Crystal record: Zr2TeSeS2 (P2/m)

Zr2TeSeS2 was modelled from ZrSe2 (P-3m1) by replacing 50% of the Se by S in an ordered pattern, then making a 2 + 2 superlattice of Se and Te (100) planes ({0001} on the underlying hexagonal axes).

VASP relaxed the cell in r2SCAN+D3(BJ), with PBE PAW potentials (S, Se, Zr_sv, Te), a 450 eV cutoff, Gaussian smearing of 0.1 eV. A copy was also relaxed with rev-vdW-DF2 (VASP) and vdW-DF3-opt1 (Quantum ESPRESSO).

Computing times, on virtual CPUs of a shared Intel Xeon server
Method | k-points | One run
r2SCAN+D3(BJ) (VASP) | 6×4×2 | not given
r2SCAN+D3(BJ) (GPAW) | 6×4×2 | 3.4 min on 8 CPUs
rev-vdW-DF2 (VASP) | 6×4×2 | not given
vdW-DF3-opt1 (Quantum ESPRESSO) | 6×4×2 | not given
HSE06+D3(BJ) (VASP) | 4×2×1 | not given
One run is the wall time to compute the 12-atom cell from scratch, at fixed geometry with those k-points, plus any analysis of its bands, orbitals and charges, which differs between methods.

The formation energy's elemental references include the S8 molecule. vdW-DF3-opt1 is a nonlocal van der Waals functional of the third generation, whose exchange and kernel were fitted together to molecular dimers. A review of the runs doubts the band gap from HSE06+D3(BJ) (VASP), as the run may have ended in a false, metastable or unconverged electronic or spin state. A review of the runs doubts the band gap from HSE06+D3(BJ) (VASP), as the k-mesh, or the interpolation on it, may be too coarse.

The crystal is monoclinic (P2/m). Its primitive cell in fractional coordinates:
a, b, c = 3.758, 6.511, 12.673 Å; α, β, γ = 92.74°, 90°, 90°
S 0.5 0.8215 0.3917
S 0.5 0.8226 0.8906
S 0.5 0.1774 0.1094
S 0.5 0.1785 0.6083
Te 0 0.3202 0.3498
Te 0 0.6798 0.6502
Se 0 0.3219 0.8736
Se 0 0.6781 0.1264
Zr 0 0 0
Zr 0 0 0.5
Zr 0.5 0.5 0
Zr 0.5 0.5 0.5

Property | r2SCAN+D3(BJ) | rev-vdW-DF2 | vdW-DF3-opt1
Formation energy (eV/atom) | −1.574 | −1.406 | −1.420
Volume per atom (Å³) | 25.81 | 25.30 | 24.92

It has no band gap in r2SCAN+D3(BJ).